Relaxed structures from a DFT study of Sn on Y's site in Y2O3 (Ia-3)

They can include metastable forms and reference structures, such as a clean host or a free molecule. Learned potentials proposed many of the starting structures, and made any amorphous part.

A periodic cell (O48SnY31, charge -2, atomic moments summing to 0.6 μB), relaxed in r2SCAN:
80
Lattice="0 0 -10.6087 0 10.6087 0 10.6087 0 0" pbc="T T T"
Y 2.618 2.969 -10.581
Y 7.961 7.631 -10.584
Y 2.662 8.257 -10.588
Sn 0.277 0.278 -10.33
O 3.855 1.386 -9.588
O 6.77 3.926 -9.576
O 1.491 6.638 -9.575
O 8.941 9.129 -9.346
O 1.02 3.855 -9.221
O 6.331 6.778 -9.224
O 4.305 9.125 -9.227
O 6.638 1.032 -9.116
O 9.335 1.664 -9.132
O 3.919 4.261 -9.107
O 9.213 6.292 -9.124
O 1.475 9.334 -8.94
Y 5.302 2.641 -8.314
Y 10.553 7.939 -8.278
Y 2.969 0.025 -7.99
Y 2.293 5.301 -7.966
Y 7.608 5.28 -7.965
Y 8.257 0.018 -7.945
Y 0.027 2.617 -7.638
Y 5.312 7.968 -7.612
O 1.387 1.019 -6.752
O 9.228 4.261 -6.79
O 3.93 6.344 -6.805
O 6.671 9.566 -6.771
O 4.261 1.499 -6.688
O 6.346 3.8 -6.677
O 1.032 6.77 -6.681
O 9.564 9.104 -6.624
O 9.127 1.38 -6.303
O 1.5 3.918 -6.347
O 6.802 6.673 -6.343
O 3.818 9.227 -6.345
Y 2.642 2.293 -5.306
Y 7.969 2.995 -5.295
Y 5.301 5.3 -5.306
Y 10.605 5.299 -5.313
Y 2.643 7.608 -5.327
Y 7.962 8.299 -5.288
Y 5.295 10.604 -5.308
Y 10.601 10.602 -5.293
O 6.779 1.383 -4.277
O 3.802 3.93 -4.262
O 9.113 6.675 -4.267
O 1.483 9.212 -4.314
O 1.034 1.491 -3.969
O 9.567 3.836 -3.936
O 4.264 6.802 -3.933
O 6.342 9.111 -3.931
O 3.928 1.031 -3.836
O 6.674 4.264 -3.805
O 1.384 6.33 -3.829
O 9.229 9.551 -3.784
Y 5.281 2.642 -2.999
Y 0.024 7.96 -2.976
Y 2.33 10.553 -2.668
Y 7.633 0.023 -2.646
Y 2.996 5.312 -2.639
Y 8.301 5.318 -2.646
Y 0.02 2.662 -2.35
Y 5.319 7.961 -2.307
O 9.133 1.259 -1.663
O 1.38 4.304 -1.482
O 6.676 6.34 -1.496
O 1.262 8.941 -1.478
O 3.984 9.565 -1.503
O 6.294 1.483 -1.395
O 4.261 3.817 -1.379
O 9.551 6.822 -1.379
O 1.668 1.475 -1.273
O 6.823 9.228 -1.057
O 9.105 3.982 -1.042
O 3.837 6.671 -1.04
Y 7.94 2.329 -0.053
Y 5.3 5.294 -0.003
Y 10.603 5.314 -0.007
Y 5.315 10.6 -0.004
